Trigonal LaScAl2O6 from first principles

LaScAl2O6 was derived from LaYAl2O6 (R32; itself made from LaAlO3 by substitution) by replacing Y by Sc.

How was it computed?
Structure relaxed by PBEsol in the program VASP. Also run on that structure: G0W0@PBEsol (VASP). Relaxed separately: the machine-learned potential SevenNet-l3i5+D3(BJ).

Computing times, on virtual CPUs of a shared server
Method | k-points | One run
PBEsol (VASP) | 6×6×6 | 2.4 min on 1 CPU
G0W0@PBEsol (VASP) | 3×3×3 | 6.5 min on 16 CPUs
SevenNet-l3i5+D3(BJ) | n/a | 1.8 s on 1 CPU
One run is the wall time to compute the 10-atom cell from scratch, at fixed geometry with those k-points, plus any analysis of its bands, orbitals and charges, which differs between methods.

A machine-learned potential finds that this structure, once disturbed, distorts and gains at least 24 meV per atom. The G0W0@PBEsol gap is rough, as its k-mesh is coarse. In PBEsol, the conduction edge lies off the points of symmetry and was only roughly located, which at times puts the electron mass 10% or more off.

Where are the atoms?
The crystal is trigonal (R32). Its primitive cell in POSCAR format:
LaScAl2O6
1.0
0 3.0291 4.2776
-2.6233 -1.5146 4.2776
2.6233 -1.5146 4.2776
O Al Sc La
6 2 1 1
Direct
0.5553 0 0.4447
0 0.4447 0.5553
0.4447 0.5553 0
0.8996 0.5 0.1004
0.1004 0.8996 0.5
0.5 0.1004 0.8996
0.7491 0.7491 0.7491
0.2509 0.2509 0.2509
0.5 0.5 0.5
0 0 0

What is known of its stability?
At 0 K, PBEsol finds it unstable, with imaginary vibration at the zone centre (down to 203i cm⁻¹).

What does the calculation predict?
Method | Band gap (eV) | Formation energy (eV/atom) | Volume per atom (Å³) | Harmonic-mean electron mass (m_e)
PBEsol | 3.76 | −3.330 | 10.20 | 2.071
G0W0@PBEsol | 6.20 | n/a | n/a | n/a
SevenNet-l3i5+D3(BJ) | n/a | −3.302 | 10.27 | n/a

In PBEsol the gap is indirect; the valence edge is mainly O p; the conduction edge is mainly Sc d.